Relaxed structures: Hg7S2Se2Te3

In Hg7S2Se2Te3, every Hg atom was replaced by Zn or Cd. Each began in the structure of Hg7S2Se2Te3, and the atoms and the lattice relaxed within its symmetry.

Hg7S2Se2Te3 (R3m), relaxed in SG4 (VASP):
{"group": "R3m", "cell": {"a": 4.404, "c": 75.712}, "sites": [["Hg", "3a", 0, 0, 0.1406], ["Hg", "3a", 0, 0, 0.2904], ["Hg", "3a", 0, 0, 0.431], ["Hg", "3a", 0, 0, 0.5715], ["Hg", "3a", 0, 0, 0.7126], ["Hg", "3a", 0, 0, 0.8534], ["Hg", "3a", 0, 0, 0.9999], ["S", "3a", 0, 0, 0.1069], ["S", "3a", 0, 0, 0.966], ["Se", "3a", 0, 0, 0.6777], ["Se", "3a", 0, 0, 0.8186], ["Te", "3a", 0, 0, 0.2529], ["Te", "3a", 0, 0, 0.3938], ["Te", "3a", 0, 0, 0.5348]]}

Hg7S2Se2Te3 (R3m), relaxed in HSE06 (our DFT code):
{"group": "R3m", "cell": {"a": 4.437, "c": 76.119}, "sites": [["Hg", "3a", 0, 0, 0.0001], ["Hg", "3a", 0, 0, 0.1465], ["Hg", "3a", 0, 0, 0.2874], ["Hg", "3a", 0, 0, 0.4285], ["Hg", "3a", 0, 0, 0.5692], ["Hg", "3a", 0, 0, 0.71], ["Hg", "3a", 0, 0, 0.8592], ["S", "3a", 0, 0, 0.0339], ["S", "3a", 0, 0, 0.8929], ["Se", "3a", 0, 0, 0.1812], ["Se", "3a", 0, 0, 0.3223], ["Te", "3a", 0, 0, 0.4653], ["Te", "3a", 0, 0, 0.6063], ["Te", "3a", 0, 0, 0.7473]]}

Zn7S2Se2Te3 (R3m), relaxed in HSE06 (our DFT code):
{"group": "R3m", "cell": {"a": 4.116, "c": 70.565}, "sites": [["S", "3a", 0, 0, 0.1072], ["S", "3a", 0, 0, 0.9665], ["Se", "3a", 0, 0, 0.6776], ["Se", "3a", 0, 0, 0.8184], ["Te", "3a", 0, 0, 0.2529], ["Te", "3a", 0, 0, 0.3936], ["Te", "3a", 0, 0, 0.5344], ["Zn", "3a", 0, 0, 0.1405], ["Zn", "3a", 0, 0, 0.2905], ["Zn", "3a", 0, 0, 0.4312], ["Zn", "3a", 0, 0, 0.5717], ["Zn", "3a", 0, 0, 0.7124], ["Zn", "3a", 0, 0, 0.8532], ["Zn", "3a", 0, 0, 0.9998]]}

Cd7S2Se2Te3 (R3m), relaxed in SG4 (VASP):
{"group": "R3m", "cell": {"a": 4.375, "c": 75.184}, "sites": [["Cd", "3a", 0, 0, 0.0002], ["Cd", "3a", 0, 0, 0.1468], ["Cd", "3a", 0, 0, 0.2876], ["Cd", "3a", 0, 0, 0.4283], ["Cd", "3a", 0, 0, 0.5687], ["Cd", "3a", 0, 0, 0.7094], ["Cd", "3a", 0, 0, 0.8595], ["S", "3a", 0, 0, 0.0338], ["S", "3a", 0, 0, 0.8931], ["Se", "3a", 0, 0, 0.1817], ["Se", "3a", 0, 0, 0.3225], ["Te", "3a", 0, 0, 0.4654], ["Te", "3a", 0, 0, 0.6061], ["Te", "3a", 0, 0, 0.7468]]}

Cd7S2Se2Te3 (R3m), relaxed in HSE06 (our DFT code):
{"group": "R3m", "cell": {"a": 4.416, "c": 75.939}, "sites": [["Cd", "3a", 0, 0, 0.0001], ["Cd", "3a", 0, 0, 0.1468], ["Cd", "3a", 0, 0, 0.2875], ["Cd", "3a", 0, 0, 0.4283], ["Cd", "3a", 0, 0, 0.5689], ["Cd", "3a", 0, 0, 0.7096], ["Cd", "3a", 0, 0, 0.8594], ["S", "3a", 0, 0, 0.0337], ["S", "3a", 0, 0, 0.893], ["Se", "3a", 0, 0, 0.1817], ["Se", "3a", 0, 0, 0.3224], ["Te", "3a", 0, 0, 0.4654], ["Te", "3a", 0, 0, 0.6062], ["Te", "3a", 0, 0, 0.747]]}

Cd7S2Se2Te3 (R3m), held on the lattice of Hg7S2Se2Te3, relaxed in HSE06 (our DFT code):
{"group": "R3m", "cell": {"a": 4.437, "c": 76.124}, "sites": [["Cd", "3a", 0, 0, 0.1406], ["Cd", "3a", 0, 0, 0.2904], ["Cd", "3a", 0, 0, 0.4311], ["Cd", "3a", 0, 0, 0.5717], ["Cd", "3a", 0, 0, 0.7125], ["Cd", "3a", 0, 0, 0.8533], ["Cd", "3a", 0, 0, 0.9999], ["S", "3a", 0, 0, 0.107], ["S", "3a", 0, 0, 0.9663], ["Se", "3a", 0, 0, 0.6776], ["Se", "3a", 0, 0, 0.8184], ["Te", "3a", 0, 0, 0.253], ["Te", "3a", 0, 0, 0.3937], ["Te", "3a", 0, 0, 0.5346]]}
